Relaxed structures from a DFT study of P on Mo's site in MoS2 (R3m)

They can include metastable forms and reference structures, such as a clean host or a free molecule. Learned potentials proposed many of the starting structures, and made any amorphous part.

A periodic cell (Mo31PS64, atomic moments summing to 0.8 μB), relaxed in r2SCAN+rVV10:
96
Lattice="-12.7017 0 0 -6.3508 -11 0 -6.3508 -3.6667 12.3898" pbc="T T T"
Mo -11.111 -8.259 0.019
Mo -12.701 -5.505 0.006
Mo -3.191 -5.504 0.012
Mo -4.781 -2.757 0.041
Mo -6.374 -0.008 0.011
Mo -14.32 -2.807 0.095
Mo -9.58 -11.041 0.151
S -6.394 -9.243 1.382
S -11.294 -0.917 1.356
S -15.881 -9.167 1.527
S -4.777 -6.446 1.55
S -9.529 -3.664 1.542
S -7.997 -0.913 1.545
S -12.713 -9.167 1.562
S -9.514 -9.138 1.588
S -14.29 -6.426 1.557
S -11.104 -6.413 1.556
S -7.933 -6.398 1.553
S -12.682 -3.687 1.568
S -6.385 -3.68 1.558
S -3.225 -3.716 1.616
S -4.864 -0.945 1.622
S -1.756 -0.992 1.734
S -19.057 -11.001 4.641
S -15.891 -11.004 4.641
S -12.711 -11 4.642
S -9.536 -11 4.641
S -17.476 -8.257 4.642
S -14.297 -8.252 4.641
S -7.94 -8.251 4.638
S -11.119 -8.25 4.641
S -15.883 -5.505 4.644
S -12.706 -5.501 4.641
S -9.53 -5.5 4.638
S -6.356 -5.503 4.641
S -14.294 -2.756 4.643
S -7.945 -2.75 4.64
S -4.77 -2.753 4.643
S -11.118 -2.748 4.638
Mo -17.473 -10.086 6.201
Mo -14.301 -10.086 6.194
Mo -11.122 -10.082 6.195
Mo -7.944 -10.084 6.192
Mo -15.886 -7.339 6.195
Mo -12.707 -7.334 6.194
Mo -9.53 -7.332 6.192
Mo -6.357 -7.335 6.198
Mo -14.294 -4.588 6.197
Mo -11.116 -4.584 6.193
Mo -7.944 -4.585 6.193
Mo -4.769 -4.588 6.196
Mo -12.706 -1.835 6.194
Mo -9.532 -1.836 6.197
Mo -6.359 -1.834 6.195
Mo -3.18 -1.835 6.192
S -12.711 -10.999 7.746
S -9.533 -11 7.746
S -14.294 -8.252 7.747
S -7.947 -8.252 7.749
S -11.117 -8.247 7.748
S -15.883 -5.505 7.748
S -12.702 -5.501 7.75
S -14.294 -2.752 7.748
S -4.768 -2.75 7.746
S -19.063 -11.003 7.751
S -15.884 -11.005 7.755
S -17.473 -8.252 7.755
S -9.527 -5.499 7.753
S -6.36 -5.501 7.752
S -11.12 -2.753 7.751
S -7.945 -2.754 7.752
S -12.718 -12.743 10.741
S -17.429 -4.632 10.744
S -22.181 -12.808 10.783
S -19.034 -12.839 10.843
S -20.641 -10.072 10.841
S -17.464 -10.097 10.843
S -14.291 -10.044 10.803
S -11.099 -10.046 10.805
S -15.857 -7.353 10.802
S -12.691 -7.321 10.842
S -14.27 -4.583 10.81
S -15.879 -12.896 10.894
S -19.108 -7.337 10.854
S -9.53 -7.312 10.877
S -11.081 -4.59 10.887
S -7.752 -4.507 11.223
P -24.895 -14.346 12.128
Mo -22.208 -14.644 12.333
Mo -11.072 -11.88 12.332
Mo -17.456 -6.479 12.345
Mo -20.627 -11.913 12.38
Mo -14.32 -11.846 12.36
Mo -15.864 -9.161 12.378
Mo -12.7 -9.171 12.379
Mo -14.302 -6.413 12.377

A periodic cell (Mo31PS64, charge -1), relaxed in r2SCAN+rVV10:
96
Lattice="-12.7017 0 0 -6.3508 -11 0 -6.3508 -3.6667 12.3898" pbc="T T T"
Mo -14.294 -8.255 0
Mo -11.111 -8.253 0
Mo -7.967 -8.2 -0.001
Mo -4.737 -8.202 0
Mo -12.701 -5.499 -0.001
Mo -11.088 -2.802 -0.001
P -12.693 -0.022 0.002
Mo -9.469 -0.002 -0.001
S -15.876 -9.168 1.548
S -12.702 -9.175 1.544
S -9.528 -9.169 1.546
S -6.353 -9.197 1.469
S -14.295 -6.416 1.544
S -11.109 -6.416 1.546
S -12.704 -3.672 1.547
S -6.351 -3.668 1.55
S -11.142 -0.903 1.468
S -1.557 -0.898 1.463
S -7.936 -6.398 1.568
S -4.764 -6.402 1.565
S -9.509 -3.674 1.568
S -3.188 -3.674 1.562
S -7.926 -0.927 1.565
S -4.777 -0.927 1.563
S -19.053 -11.001 4.64
S -15.878 -11.003 4.636
S -12.701 -11.002 4.638
S -9.525 -11.003 4.636
S -17.467 -8.251 4.636
S -14.29 -8.251 4.635
S -11.113 -8.251 4.635
S -7.937 -8.25 4.637
S -15.878 -5.5 4.638
S -12.701 -5.5 4.636
S -9.525 -5.5 4.639
S -6.351 -5.5 4.641
S -7.938 -2.751 4.642
S -4.764 -2.751 4.641
S -14.29 -2.749 4.638
S -11.112 -2.749 4.638
Mo -17.465 -10.084 6.192
Mo -14.29 -10.084 6.19
Mo -11.114 -10.084 6.191
Mo -7.939 -10.084 6.193
Mo -15.878 -7.334 6.191
Mo -12.702 -7.334 6.189
Mo -9.527 -7.334 6.192
Mo -6.351 -7.334 6.193
Mo -14.29 -4.584 6.191
Mo -11.114 -4.584 6.192
Mo -7.939 -4.584 6.194
Mo -4.764 -4.584 6.194
Mo -12.702 -1.834 6.193
Mo -9.527 -1.834 6.194
Mo -6.352 -1.833 6.194
Mo -3.176 -1.833 6.194
S -19.052 -11.001 7.747
S -15.877 -11 7.747
S -12.702 -11.002 7.749
S -9.526 -11 7.748
S -17.465 -8.251 7.747
S -14.289 -8.251 7.745
S -11.114 -8.251 7.746
S -7.939 -8.251 7.748
S -15.878 -5.5 7.75
S -12.702 -5.502 7.746
S -14.289 -2.751 7.748
S -11.114 -2.751 7.748
S -9.525 -5.5 7.751
S -6.351 -5.502 7.751
S -7.939 -2.751 7.751
S -4.763 -2.751 7.75
S -22.226 -12.834 10.842
S -19.052 -12.841 10.845
S -15.879 -12.834 10.842
S -20.645 -10.084 10.845
S -17.459 -10.083 10.844
S -14.287 -10.066 10.822
S -11.114 -10.071 10.824
S -19.053 -7.341 10.839
S -15.86 -7.34 10.821
S -12.702 -7.335 10.837
S -9.539 -7.341 10.824
S -14.277 -4.593 10.824
S -11.128 -4.593 10.824
S -12.704 -12.864 10.923
S -17.494 -4.568 10.922
S -7.91 -4.566 10.919
Mo -15.854 -9.152 12.388
Mo -12.702 -9.165 12.388
Mo -9.551 -9.153 12.388
Mo -7.965 -6.467 12.387
Mo -14.288 -6.418 12.388
Mo -11.118 -6.419 12.388
Mo -12.703 -3.696 12.388
Mo -9.585 -3.67 12.387

A periodic cell (Mo31PS64, charge -1), relaxed in r2SCAN+rVV10:
96
Lattice="-12.7017 0 0 -6.3508 -11 0 -6.3508 -3.6667 12.3898" pbc="T T T"
Mo -14.296 -8.257 0
Mo -11.11 -8.255 0
Mo -12.701 -5.502 0
Mo -9.509 -5.478 -0.001
Mo -14.305 -2.798 0
Mo -11.098 -2.799 0.001
Mo -4.767 -2.75 -0.001
Mo -7.936 -2.749 -0.001
P -12.702 -0.196 0.012
Mo -9.464 -0.009 0.001
Mo -6.352 -0.029 -0.001
Mo -3.24 -0.008 0
S -15.887 -9.164 1.543
S -12.702 -9.174 1.545
S -9.518 -9.165 1.542
S -6.354 -9.184 1.463
S -14.296 -6.418 1.544
S -11.108 -6.418 1.546
S -11.122 -0.897 1.484
S -1.578 -0.894 1.483
S -7.937 -6.391 1.563
S -4.763 -6.396 1.56
S -12.704 -3.678 1.555
S -9.515 -3.668 1.568
S -6.351 -3.665 1.553
S -3.183 -3.668 1.563
S -7.921 -0.928 1.567
S -4.781 -0.927 1.565
S -19.053 -10.998 4.64
S -15.878 -11 4.637
S -12.701 -10.999 4.638
S -9.525 -11 4.638
S -17.467 -8.248 4.635
S -14.29 -8.248 4.635
S -11.112 -8.248 4.636
S -7.937 -8.247 4.637
S -15.878 -5.497 4.638
S -12.701 -5.497 4.636
S -9.525 -5.498 4.64
S -6.351 -5.497 4.641
S -14.29 -2.746 4.639
S -11.113 -2.746 4.64
S -7.938 -2.748 4.643
S -4.764 -2.748 4.642
Mo -19.053 -12.831 6.195
Mo -15.878 -12.831 6.195
Mo -12.703 -12.83 6.195
Mo -9.527 -12.831 6.195
Mo -17.465 -10.08 6.192
Mo -14.29 -10.081 6.191
Mo -11.115 -10.081 6.191
Mo -7.94 -10.08 6.193
Mo -15.878 -7.331 6.191
Mo -12.702 -7.332 6.189
Mo -9.526 -7.331 6.193
Mo -6.351 -7.332 6.192
Mo -14.29 -4.581 6.192
Mo -11.114 -4.581 6.193
Mo -7.939 -4.581 6.195
Mo -4.764 -4.581 6.194
S -19.053 -10.997 7.748
S -15.877 -10.997 7.748
S -9.527 -10.997 7.749
S -17.465 -8.248 7.747
S -14.289 -8.248 7.745
S -11.114 -8.248 7.747
S -7.939 -8.249 7.748
S -15.878 -5.497 7.749
S -12.702 -5.499 7.746
S -14.29 -2.749 7.749
S -11.114 -2.749 7.75
S -12.702 -10.998 7.75
S -9.525 -5.497 7.751
S -6.351 -5.499 7.75
S -7.939 -2.747 7.752
S -4.764 -2.747 7.752
S -22.235 -12.833 10.846
S -19.053 -12.841 10.845
S -15.872 -12.833 10.845
S -20.645 -10.086 10.846
S -17.459 -10.085 10.844
S -14.289 -10.056 10.823
S -11.112 -10.061 10.825
S -19.053 -7.345 10.835
S -15.867 -7.332 10.823
S -12.702 -7.33 10.835
S -9.532 -7.334 10.826
S -14.274 -4.593 10.824
S -11.131 -4.594 10.825
S -12.704 -12.838 10.907
S -17.477 -4.56 10.916
S -7.923 -4.555 10.917
Mo -14.305 -11.863 12.385
Mo -11.103 -11.865 12.385
Mo -12.701 -9.155 12.387
Mo -9.545 -9.145 12.388

A periodic cell (Mo15PS32, charge -1), relaxed in r2SCAN+rVV10:
48
Lattice="6.3508 -3.6667 -6.1949 0 7.3333 -6.1949 6.3508 3.6667 6.1949" pbc="T T T"
S 4.768 0.952 -7.756
S 7.931 0.953 -7.756
S 6.349 3.663 -7.753
S 4.79 6.392 -7.767
S 7.909 6.392 -7.767
S 6.35 -1.8 -7.669
S 1.642 6.408 -7.716
S 11.058 6.406 -7.719
Mo 4.764 -0.857 -6.185
Mo 7.934 -0.856 -6.184
Mo 3.184 1.844 -6.192
Mo 6.349 1.849 -6.187
Mo 9.515 1.844 -6.191
Mo 4.766 4.576 -6.199
Mo 7.933 4.576 -6.199
Mo 3.25 7.304 -6.196
Mo 6.349 7.294 -6.2
Mo 9.449 7.304 -6.199
S 6.35 -1.787 -4.692
S 1.634 6.413 -4.692
S 11.061 6.411 -4.691
S 4.763 0.957 -4.618
S 7.937 0.958 -4.618
S 3.186 3.661 -4.627
S 6.35 3.674 -4.635
S 9.513 3.662 -4.628
S 4.79 6.392 -4.631
S 7.911 6.393 -4.632
S 3.159 7.319 -1.57
S 6.35 7.301 -1.565
S 9.541 7.319 -1.571
S 3.152 1.827 -1.533
S 6.349 1.814 -1.542
S 9.547 1.827 -1.535
S 4.753 4.567 -1.546
S 7.946 4.567 -1.547
Mo 4.751 2.734 0.003
Mo 7.947 2.734 0.002
Mo 6.349 5.476 0
Mo 4.741 8.195 -0.007
Mo 7.958 8.194 -0.006
P 6.35 10.475 -0.017
S 3.157 1.823 1.542
S 6.35 1.81 1.543
S 9.541 1.822 1.54
S 4.756 4.57 1.554
S 7.943 4.569 1.553
S 6.349 7.307 1.556

A periodic cell (Mo31PS64, charge -1), relaxed in r2SCAN+rVV10:
96
Lattice="-12.7017 0 0 -6.3508 -11 0 -6.3508 -3.6667 12.3898" pbc="T T T"
Mo -14.297 -8.256 0.003
Mo -11.107 -8.254 0.003
Mo -7.934 -8.188 0.011
Mo -4.769 -8.192 0.01
Mo -12.701 -5.51 0.001
Mo -9.522 -5.477 0.001
Mo -6.35 -5.475 0.004
Mo -3.179 -5.476 0.001
Mo -4.768 -2.751 -0.001
Mo -7.934 -2.75 -0.001
Mo -6.352 -0.022 -0.001
S -15.897 -9.166 1.542
S -9.508 -9.165 1.541
S -6.354 -9.118 1.514
S -11.083 -0.894 1.497
S -1.619 -0.889 1.498
S -12.702 -9.175 1.55
S -14.293 -6.421 1.552
S -11.111 -6.42 1.553
S -7.942 -6.371 1.567
S -4.757 -6.376 1.564
S -12.704 -3.681 1.56
S -9.521 -3.662 1.564
S -6.351 -3.659 1.56
S -3.177 -3.664 1.563
S -7.913 -0.93 1.564
S -4.79 -0.93 1.563
S -19.052 -10.995 4.639
S -15.878 -10.998 4.637
S -12.701 -10.996 4.639
S -9.525 -10.998 4.637
S -17.466 -8.244 4.634
S -14.291 -8.246 4.637
S -11.112 -8.246 4.638
S -7.938 -8.244 4.635
S -15.877 -5.494 4.639
S -12.701 -5.494 4.639
S -9.525 -5.494 4.64
S -6.351 -5.494 4.639
S -14.29 -2.742 4.641
S -11.113 -2.743 4.642
S -7.938 -2.744 4.643
S -4.763 -2.744 4.642
Mo -19.053 -12.828 6.197
Mo -15.877 -12.828 6.196
Mo -12.702 -12.827 6.196
Mo -9.527 -12.828 6.196
Mo -17.465 -10.077 6.19
Mo -14.29 -10.079 6.191
Mo -11.115 -10.079 6.191
Mo -7.939 -10.077 6.191
Mo -15.879 -7.327 6.193
Mo -12.702 -7.329 6.191
Mo -9.525 -7.328 6.194
Mo -6.351 -7.329 6.19
Mo -14.29 -4.577 6.193
Mo -11.114 -4.578 6.194
Mo -7.939 -4.578 6.194
Mo -4.764 -4.578 6.194
S -19.053 -10.993 7.747
S -15.877 -10.993 7.748
S -9.526 -10.993 7.748
S -17.466 -8.246 7.746
S -14.289 -8.246 7.746
S -11.114 -8.246 7.747
S -7.938 -8.246 7.747
S -15.878 -5.494 7.75
S -12.702 -5.496 7.746
S -6.351 -5.497 7.749
S -12.702 -10.995 7.752
S -9.525 -5.494 7.751
S -14.29 -2.746 7.751
S -11.114 -2.746 7.752
S -7.938 -2.744 7.753
S -4.764 -2.744 7.753
S -19.052 -12.839 10.844
S -20.644 -10.089 10.843
S -17.46 -10.088 10.842
S -11.111 -10.05 10.837
S -14.289 -10.046 10.834
S -19.054 -7.352 10.828
S -15.869 -7.333 10.825
S -12.701 -7.33 10.832
S -9.53 -7.335 10.827
S -14.263 -4.597 10.824
S -11.141 -4.597 10.825
S -22.25 -12.828 10.856
S -15.854 -12.827 10.857
S -12.704 -12.814 10.924
S -17.427 -4.569 10.876
S -7.977 -4.564 10.876
Mo -20.657 -6.453 12.387
Mo -17.449 -6.453 12.386
P -19.055 -4.201 12.373
Mo -15.808 -3.682 12.388
Mo -9.599 -3.68 12.388

A periodic cell (Mo31PS64, charge -3), relaxed in r2SCAN+rVV10:
96
Lattice="-12.7017 0 0 -6.3508 -11 0 -6.3508 -3.6667 12.3898" pbc="T T T"
Mo -14.294 -8.251 0.007
Mo -11.11 -8.25 0.007
Mo -7.938 -8.208 0.009
Mo -4.767 -8.208 0.011
Mo -12.704 -5.502 0.004
Mo -9.517 -5.481 0.005
Mo -6.35 -5.475 0.004
Mo -3.184 -5.484 0.005
Mo -11.09 -2.762 0.006
Mo -1.614 -2.765 0.007
Mo -7.929 -2.745 0.004
Mo -4.772 -2.746 0.004
P -12.708 -0.504 0.002
Mo -9.462 -0.013 0.009
Mo -6.352 -0.024 0.006
Mo -3.243 -0.012 0.008
S -15.896 -9.166 1.545
S -9.508 -9.166 1.545
S -12.702 -9.173 1.555
S -6.353 -9.115 1.556
S -14.293 -6.416 1.557
S -11.112 -6.415 1.555
S -7.935 -6.39 1.562
S -4.763 -6.391 1.563
S -12.704 -3.664 1.559
S -9.514 -3.662 1.563
S -6.35 -3.658 1.567
S -3.186 -3.666 1.562
S -11.059 -0.928 1.58
S -7.919 -0.927 1.579
S -4.783 -0.926 1.577
S -1.638 -0.925 1.578
S -19.051 -10.995 4.631
S -15.878 -10.998 4.636
S -12.701 -10.995 4.636
S -9.524 -10.998 4.637
S -17.464 -8.244 4.633
S -14.289 -8.247 4.634
S -11.113 -8.246 4.633
S -7.936 -8.245 4.629
S -15.877 -5.494 4.636
S -12.7 -5.497 4.639
S -9.528 -5.496 4.637
S -6.351 -5.494 4.637
S -14.289 -2.747 4.638
S -11.113 -2.747 4.638
S -7.939 -2.745 4.639
S -4.763 -2.745 4.639
Mo -19.052 -12.828 6.192
Mo -15.876 -12.828 6.194
Mo -12.702 -12.828 6.194
Mo -9.528 -12.83 6.194
Mo -17.466 -10.079 6.191
Mo -14.291 -10.08 6.19
Mo -11.114 -10.08 6.192
Mo -7.937 -10.078 6.19
Mo -15.874 -7.325 6.191
Mo -12.703 -7.331 6.193
Mo -9.526 -7.33 6.191
Mo -6.351 -7.331 6.189
Mo -14.292 -4.582 6.195
Mo -11.114 -4.578 6.195
Mo -7.941 -4.578 6.194
Mo -4.763 -4.578 6.194
S -19.052 -10.995 7.749
S -9.525 -10.996 7.749
S -17.463 -8.244 7.746
S -11.115 -8.246 7.749
S -7.937 -8.246 7.747
S -9.526 -5.497 7.748
S -15.878 -10.994 7.75
S -12.702 -10.996 7.751
S -14.287 -8.248 7.751
S -15.88 -5.495 7.752
S -12.701 -5.496 7.75
S -6.352 -5.497 7.75
S -14.29 -2.746 7.751
S -11.114 -2.745 7.752
S -7.937 -2.745 7.754
S -4.767 -2.745 7.755
S -19.053 -12.838 10.848
S -20.645 -10.084 10.845
S -17.461 -10.083 10.847
S -14.284 -10.059 10.841
S -11.115 -10.062 10.841
S -19.054 -7.328 10.842
S -15.866 -7.328 10.838
S -12.701 -7.324 10.832
S -9.535 -7.332 10.839
S -17.415 -4.587 10.827
S -14.272 -4.59 10.824
S -11.132 -4.589 10.825
S -7.983 -4.586 10.83
S -22.246 -12.833 10.861
S -15.859 -12.832 10.859
S -12.702 -12.776 10.851

A periodic cell (Mo31PS64, charge -3), relaxed in r2SCAN+rVV10:
96
Lattice="-12.7017 0 0 -6.3508 -11 0 -6.3508 -3.6667 12.3898" pbc="T T T"
Mo -14.289 -8.251 0.041
Mo -11.111 -8.25 0.04
Mo -12.7 -5.498 0.039
Mo -9.51 -5.492 0.024
Mo -6.348 -5.493 0.025
Mo -3.189 -5.493 0.025
Mo -11.078 -2.778 0.05
Mo -7.928 -2.755 0.022
Mo -4.771 -2.756 0.022
Mo -6.351 -0.017 0.023
Mo -17.456 -8.206 0.058
Mo -7.945 -8.208 0.057
Mo -1.622 -2.78 0.05
Mo -9.479 -0.017 0.05
Mo -3.221 -0.016 0.051
S -15.891 -9.18 1.584
S -12.701 -9.177 1.587
S -9.51 -9.179 1.584
S -6.349 -9.107 1.595
S -14.295 -6.413 1.588
S -11.106 -6.412 1.588
S -7.933 -6.39 1.596
S -4.761 -6.391 1.596
S -9.501 -3.674 1.591
S -6.349 -3.667 1.577
S -3.195 -3.679 1.589
S -12.701 -3.645 1.582
S -11.049 -0.95 1.59
S -1.65 -0.952 1.594
S -7.915 -0.933 1.591
S -4.785 -0.931 1.59
S -19.05 -11.002 4.612
S -15.875 -11.003 4.619
S -12.7 -10.997 4.624
S -9.524 -11.004 4.617
S -11.114 -8.25 4.627
S -7.935 -8.25 4.615
S -17.464 -8.249 4.617
S -14.285 -8.25 4.629
S -15.873 -5.502 4.627
S -12.7 -5.503 4.631
S -9.528 -5.502 4.626
S -6.349 -5.501 4.625
S -14.289 -2.752 4.62
S -11.111 -2.752 4.619
S -7.938 -2.751 4.624
S -4.761 -2.752 4.625
Mo -17.464 -10.085 6.173
Mo -14.29 -10.085 6.181
Mo -11.111 -10.085 6.182
Mo -7.937 -10.085 6.171
Mo -15.877 -7.334 6.183
Mo -12.699 -7.335 6.189
Mo -9.524 -7.336 6.181
Mo -6.35 -7.337 6.175
Mo -14.289 -4.584 6.185
Mo -11.113 -4.582 6.184
Mo -7.94 -4.585 6.179
Mo -4.761 -4.585 6.181
Mo -12.7 -1.834 6.174
Mo -9.528 -1.833 6.177
Mo -6.351 -1.833 6.178
Mo -3.172 -1.833 6.177
S -19.051 -11 7.728
S -15.88 -11.001 7.735
S -12.7 -11.002 7.734
S -9.52 -11.001 7.734
S -17.466 -8.254 7.734
S -14.29 -8.253 7.742
S -11.11 -8.253 7.741
S -7.934 -8.255 7.733
S -15.877 -5.501 7.739
S -12.7 -5.498 7.743
S -9.525 -5.502 7.736
S -6.351 -5.503 7.735
S -7.938 -2.75 7.734
S -14.287 -2.747 7.736
S -11.114 -2.747 7.737
S -4.763 -2.75 7.735
S -12.7 -12.806 10.834
S -12.699 -7.337 10.849
S -17.429 -4.6 10.819
S -7.974 -4.602 10.813
S -22.229 -12.834 10.893
S -19.051 -12.832 10.877
S -15.871 -12.834 10.893
S -20.637 -10.085 10.878
S -17.464 -10.085 10.877
S -14.284 -10.078 10.86
S -11.113 -10.08 10.859
S -19.051 -7.33 10.889
S -15.866 -7.338 10.856
S -9.531 -7.339 10.858
S -14.28 -4.589 10.854
S -11.12 -4.589 10.857
P -6.362 -3.697 11.9

A periodic cell (Mo15PS32, charge -3), relaxed in r2SCAN+rVV10:
48
Lattice="6.3508 -3.6667 -6.1949 0 7.3333 -6.1949 6.3508 3.6667 6.1949" pbc="T T T"
P 6.414 3.657 -12.287
S 7.916 0.928 -7.778
S 6.341 3.667 -7.771
S 9.496 3.661 -7.772
S 6.34 -1.813 -7.746
S 1.605 6.405 -7.749
S 11.084 6.408 -7.75
Mo 3.189 1.84 -6.211
Mo 6.342 1.841 -6.211
Mo 9.498 1.837 -6.21
Mo 4.763 4.578 -6.208
Mo 7.918 4.577 -6.209
Mo 6.343 7.305 -6.204
S 6.343 -1.821 -4.655
S 9.502 3.662 -4.651
S 11.095 6.408 -4.659
S 4.766 0.933 -4.642
S 7.919 0.931 -4.644
S 3.185 3.659 -4.647
S 6.343 3.667 -4.646
S 1.599 6.405 -4.645
S 4.765 6.405 -4.643
S 7.924 6.403 -4.645
S 4.764 -0.927 -1.573
S 7.917 -0.93 -1.574
S 3.163 1.826 -1.563
S 6.344 1.816 -1.561
S 9.525 1.824 -1.562
S 4.751 4.581 -1.566
S 7.936 4.581 -1.566
S 11.12 4.597 -1.584
S 6.343 7.339 -1.569
S 9.54 7.329 -1.58
Mo 3.217 -0.004 -0.014
Mo 9.471 -0.007 -0.019
Mo 4.756 2.746 -0.016
Mo 7.932 2.745 -0.016
Mo 1.601 2.784 -0.016
Mo 11.084 2.786 -0.016
Mo 6.342 5.498 -0.018
Mo 4.738 8.213 -0.024
Mo 7.953 8.208 -0.02
S 3.169 1.829 1.532
S 6.344 1.822 1.535
S 9.518 1.827 1.529
S 4.754 4.583 1.534
S 7.933 4.583 1.532
S 6.34 7.335 1.531

A periodic cell (Mo31PS64, charge -2, atomic moments summing to 0.7 μB), relaxed in r2SCAN+rVV10:
96
Lattice="-12.7017 0 0 -6.3508 -11 0 -6.3508 -3.6667 12.3898" pbc="T T T"
Mo -14.296 -8.253 0.01
Mo -11.11 -8.252 0.01
Mo -7.938 -8.201 0.009
Mo -4.767 -8.203 0.009
Mo -12.704 -5.509 0.009
Mo -9.525 -5.483 0.009
Mo -6.351 -5.479 0.008
Mo -3.179 -5.484 0.009
Mo -14.309 -2.779 0.012
Mo -11.099 -2.776 0.01
Mo -7.935 -2.749 0.008
Mo -4.769 -2.749 0.009
P -12.715 -0.513 0.028
Mo -9.463 -0.013 0.01
Mo -6.353 -0.021 0.009
Mo -3.245 -0.012 0.012
S -15.9 -9.164 1.548
S -9.508 -9.162 1.549
S -6.353 -9.137 1.522
S -11.08 -0.912 1.549
S -12.704 -9.176 1.56
S -14.294 -6.421 1.563
S -11.113 -6.42 1.562
S -7.94 -6.381 1.57
S -4.762 -6.387 1.568
S -12.704 -3.678 1.57
S -9.52 -3.664 1.571
S -6.352 -3.662 1.569
S -3.182 -3.667 1.571
S -7.918 -0.931 1.578
S -4.79 -0.93 1.579
S -1.623 -0.907 1.552
S -19.053 -10.997 4.63
S -15.879 -10.999 4.63
S -12.703 -10.996 4.63
S -9.525 -10.999 4.629
S -17.467 -8.247 4.625
S -14.291 -8.246 4.629
S -11.114 -8.246 4.628
S -7.938 -8.247 4.624
S -15.878 -5.495 4.63
S -12.702 -5.495 4.632
S -9.528 -5.496 4.63
S -6.352 -5.495 4.628
S -14.29 -2.744 4.633
S -11.115 -2.745 4.634
S -7.94 -2.745 4.632
S -4.763 -2.745 4.632
Mo -19.054 -12.829 6.189
Mo -15.878 -12.83 6.188
Mo -12.703 -12.829 6.187
Mo -9.528 -12.83 6.188
Mo -17.467 -10.079 6.184
Mo -14.291 -10.08 6.184
Mo -11.115 -10.08 6.184
Mo -7.939 -10.079 6.183
Mo -15.88 -7.328 6.184
Mo -12.703 -7.33 6.184
Mo -9.526 -7.329 6.184
Mo -6.352 -7.33 6.181
Mo -14.292 -4.579 6.186
Mo -11.115 -4.579 6.187
Mo -7.94 -4.579 6.185
Mo -4.765 -4.579 6.186
S -19.054 -10.993 7.741
S -15.878 -10.995 7.741
S -12.703 -10.997 7.742
S -9.528 -10.995 7.741
S -17.467 -8.245 7.738
S -14.29 -8.246 7.739
S -11.116 -8.246 7.739
S -7.939 -8.246 7.738
S -15.881 -5.496 7.741
S -12.703 -5.498 7.74
S -9.525 -5.496 7.741
S -6.352 -5.497 7.741
S -14.292 -2.747 7.744
S -11.114 -2.747 7.745
S -7.937 -2.746 7.745
S -4.767 -2.746 7.745
S -20.645 -10.087 10.848
S -17.464 -10.087 10.848
S -11.112 -10.054 10.841
S -14.291 -10.049 10.84
S -19.056 -7.342 10.844
S -15.872 -7.329 10.838
S -12.702 -7.328 10.839
S -9.529 -7.332 10.841
S -14.27 -4.596 10.831
S -11.136 -4.595 10.833
S -22.248 -12.831 10.86
S -19.054 -12.841 10.85
S -15.858 -12.831 10.863
S -12.705 -12.794 10.881
S -17.438 -4.572 10.869
S -7.968 -4.569 10.872

A periodic cell (Mo31PS64, charge -2, atomic moments summing to 0.7 μB), relaxed in r2SCAN+rVV10:
96
Lattice="-12.7017 0 0 -6.3508 -11 0 -6.3508 -3.6667 12.3898" pbc="T T T"
Mo -14.292 -8.253 0.002
Mo -11.114 -8.252 0.002
Mo -7.96 -8.206 0.002
Mo -4.743 -8.204 0.003
Mo -12.703 -5.501 0.001
Mo -9.505 -5.484 0.001
Mo -6.35 -5.492 0.001
Mo -3.199 -5.484 0.001
Mo -14.313 -2.793 0.002
Mo -11.093 -2.793 0.002
Mo -7.934 -2.751 0.001
Mo -4.769 -2.753 0.001
P -12.71 -0.064 0.006
Mo -9.474 -0.005 0.002
Mo -6.352 -0.03 0.001
Mo -3.23 -0.003 0.002
S -15.881 -9.168 1.547
S -12.702 -9.175 1.547
S -9.524 -9.168 1.547
S -6.351 -9.175 1.51
S -14.296 -6.415 1.547
S -11.109 -6.415 1.547
S -12.703 -3.668 1.55
S -11.122 -0.91 1.509
S -1.579 -0.908 1.51
S -7.935 -6.4 1.566
S -4.765 -6.402 1.566
S -9.513 -3.669 1.567
S -6.351 -3.667 1.556
S -3.186 -3.671 1.564
S -7.928 -0.927 1.567
S -4.774 -0.926 1.566
S -19.052 -11 4.637
S -15.878 -11.001 4.637
S -12.701 -11 4.638
S -9.524 -11.001 4.637
S -17.466 -8.25 4.636
S -14.29 -8.25 4.635
S -11.113 -8.25 4.635
S -7.936 -8.25 4.636
S -15.878 -5.499 4.637
S -12.701 -5.499 4.636
S -9.526 -5.5 4.638
S -6.351 -5.499 4.641
S -14.29 -2.748 4.638
S -11.113 -2.748 4.638
S -7.938 -2.75 4.641
S -4.764 -2.75 4.641
Mo -12.703 -12.832 6.195
Mo -17.465 -10.083 6.193
Mo -14.29 -10.083 6.191
Mo -11.114 -10.083 6.192
Mo -7.939 -10.083 6.193
Mo -15.877 -7.332 6.192
Mo -12.702 -7.333 6.191
Mo -9.526 -7.333 6.193
Mo -6.351 -7.333 6.193
Mo -14.291 -4.584 6.192
Mo -11.114 -4.582 6.193
Mo -7.94 -4.583 6.195
Mo -4.763 -4.583 6.195
Mo -12.702 -1.833 6.194
Mo -9.527 -1.832 6.195
Mo -3.176 -1.833 6.194
S -17.464 -8.25 7.75
S -14.289 -8.249 7.748
S -11.115 -8.249 7.748
S -12.702 -5.5 7.748
S -19.052 -10.999 7.751
S -15.877 -10.999 7.75
S -12.702 -11 7.75
S -9.526 -11 7.75
S -7.938 -8.25 7.75
S -15.878 -5.499 7.752
S -9.526 -5.5 7.751
S -6.351 -5.5 7.753
S -14.29 -2.75 7.75
S -11.114 -2.75 7.751
S -7.938 -2.749 7.754
S -4.764 -2.75 7.754
S -22.231 -12.835 10.849
S -19.053 -12.841 10.848
S -15.874 -12.834 10.847
S -20.647 -10.083 10.847
S -17.46 -10.083 10.846
S -14.285 -10.068 10.827
S -11.115 -10.071 10.828
S -19.053 -7.335 10.844
S -15.864 -7.335 10.826
S -12.701 -7.333 10.836
S -9.536 -7.337 10.828
S -14.279 -4.592 10.827
S -11.124 -4.592 10.828
S -12.7 -12.842 10.888
S -17.472 -4.575 10.884
S -7.928 -4.573 10.885
